Relaxed structures: ReFeAs

The amount of Ni in ReFeAs was varied, by putting it in place of one Fe atom in cells of 27 and 18 atoms. In each cell the atoms and the lattice relaxed.

Ni substituting for Fe in ReFeAs (P-62m), 16.7% Ni, spin-polarized, relaxed in PBE (doubtful):
{"group": "Amm2", "cell": {"a": 7.879, "b": 10.236, "c": 5.913}, "sites": [["As", "4c", 0.2495, 0, 0.0005], ["As", "4d", 0, 0.1688, 0.4985], ["As", "4e", 0.5, 0.1662, 0.5001], ["Fe", "2b", 0.5, 0, 0.2517], ["Fe", "4d", 0, 0.1245, 0.869], ["Fe", "4e", 0.5, 0.126, 0.8746], ["Ni", "2a", 0, 0, 0.2495], ["Re", "4c", 0.2483, 0, 0.5856], ["Re", "8f", 0.2517, 0.2093, 0.2105]]}
